Relaxed structures: SrHfO3

Films of SrHfO3 with (100) faces were cut to different thicknesses. Each has the bulk's composition, and bare surfaces. Indices refer to the conventional cell of the ordered crystal (I4/mcm). The in-plane lattice was held at the bulk's, and all atoms relaxed.

The (100) surface of SrHfO3 (I4/mcm), 5.7 Å film, relaxed in PBEsol (Quantum ESPRESSO):
20
Lattice="5.6983 0 0 0 8.242 0 0 0 18.0809" pbc="T T F"
O 4.351 0 6.709
O 1.348 4.121 6.709
Sr 0 2.06 7.244
Sr 0 6.181 7.244
Hf 3.038 0 8.093
Hf 2.66 4.121 8.093
O 1.003 0 8.158
O 2.849 2.06 8.225
O 4.695 4.121 8.158
O 2.849 6.181 8.225
O 3.852 0 9.923
O 0 2.06 9.856
O 1.846 4.121 9.923
O 0 6.181 9.856
Hf 0.189 0 9.988
Hf 5.509 4.121 9.988
Sr 2.849 2.06 10.836
Sr 2.849 6.181 10.836
O 1.502 0 11.372
O 4.197 4.121 11.372
